Relaxed structures: GaAlO3

Biaxial strain was applied to GaAlO3 in the (001) plane. Positive strain is tensile. Indices refer to the conventional cell of the ordered crystal (Cm). The atoms and the rest of the lattice relaxed, so that the only stress is the imposed one.

GaAlO3 (Cm), -1.5% biaxial strain in the (001) plane, relaxed in PBEsol (VASP):
{"group": "Cm", "cell": {"a": 11.885, "b": 2.938, "c": 5.777, "beta": 103.73}, "sites": [["Al", "2a", 0.3417, 0, 0.6833], ["Al", "2a", 0.403, 0.5, 0.1982], ["Ga", "2a", 0.0925, 0, 0.8003], ["Ga", "2a", 0.1568, 0.5, 0.3191], ["O", "2a", 0.0007, 0.5, 0.7428], ["O", "2a", 0.1722, 0, 0.112], ["O", "2a", 0.176, 0, 0.5666], ["O", "2a", 0.3318, 0.5, 0.4425], ["O", "2a", 0.3365, 0.5, 0.8879], ["O", "2a", 0.489, 0, 0.2472]]}

GaAlO3 (Cm), -0.75% biaxial strain in the (001) plane, relaxed in PBEsol (VASP):
{"group": "Cm", "cell": {"a": 11.976, "b": 2.96, "c": 5.748, "beta": 103.74}, "sites": [["Al", "2a", 0.3415, 0, 0.6844], ["Al", "2a", 0.4053, 0.5, 0.2005], ["Ga", "2a", 0.0904, 0, 0.7974], ["Ga", "2a", 0.1573, 0.5, 0.3181], ["O", "2a", 0.1697, 0, 0.1106], ["O", "2a", 0.1767, 0, 0.5679], ["O", "2a", 0.3312, 0.5, 0.4411], ["O", "2a", 0.3382, 0.5, 0.8894], ["O", "2a", 0.4899, 0, 0.2496], ["O", "2a", 0.4999, 0, 0.741]]}

GaAlO3 (Cm), +0.75% biaxial strain in the (001) plane, relaxed in PBEsol (VASP):
{"group": "Cm", "cell": {"a": 12.157, "b": 3.005, "c": 5.7, "beta": 103.9}, "sites": [["Al", "2a", 0.0913, 0, 0.7956], ["Al", "2a", 0.1584, 0.5, 0.314], ["Ga", "2a", 0.3421, 0, 0.6833], ["Ga", "2a", 0.4129, 0.5, 0.2077], ["O", "2a", 0.001, 0.5, 0.2614], ["O", "2a", 0.0091, 0.5, 0.7466], ["O", "2a", 0.1588, 0, 0.1088], ["O", "2a", 0.1698, 0, 0.5616], ["O", "2a", 0.3221, 0.5, 0.4297], ["O", "2a", 0.3345, 0.5, 0.8912]]}

GaAlO3 (Cm), +1.5% biaxial strain in the (001) plane, relaxed in PBEsol (VASP):
{"group": "Cm", "cell": {"a": 12.247, "b": 3.027, "c": 5.679, "beta": 104.0}, "sites": [["Al", "2a", 0.3417, 0, 0.6864], ["Al", "2a", 0.4101, 0.5, 0.2059], ["Ga", "2a", 0.0859, 0, 0.7903], ["Ga", "2a", 0.158, 0.5, 0.3163], ["O", "2a", 0.1637, 0, 0.1084], ["O", "2a", 0.1784, 0, 0.5715], ["O", "2a", 0.3298, 0.5, 0.4371], ["O", "2a", 0.3425, 0.5, 0.8915], ["O", "2a", 0.4912, 0, 0.2547], ["O", "2a", 0.4987, 0, 0.7379]]}

GaAlO3 (Cm), +1.5% biaxial strain in the (001) plane, other dimensions held, relaxed in PBEsol (VASP):
{"group": "Cm", "cell": {"a": 12.247, "b": 3.027, "c": 5.728, "beta": 104.01}, "sites": [["Al", "2a", 0.3421, 0, 0.686], ["Al", "2a", 0.4094, 0.5, 0.2049], ["Ga", "2a", 0.0867, 0, 0.7915], ["Ga", "2a", 0.1577, 0.5, 0.3169], ["O", "2a", 0.1633, 0, 0.1092], ["O", "2a", 0.1783, 0, 0.5716], ["O", "2a", 0.3298, 0.5, 0.4369], ["O", "2a", 0.3429, 0.5, 0.891], ["O", "2a", 0.4906, 0, 0.2543], ["O", "2a", 0.4993, 0, 0.7377]]}
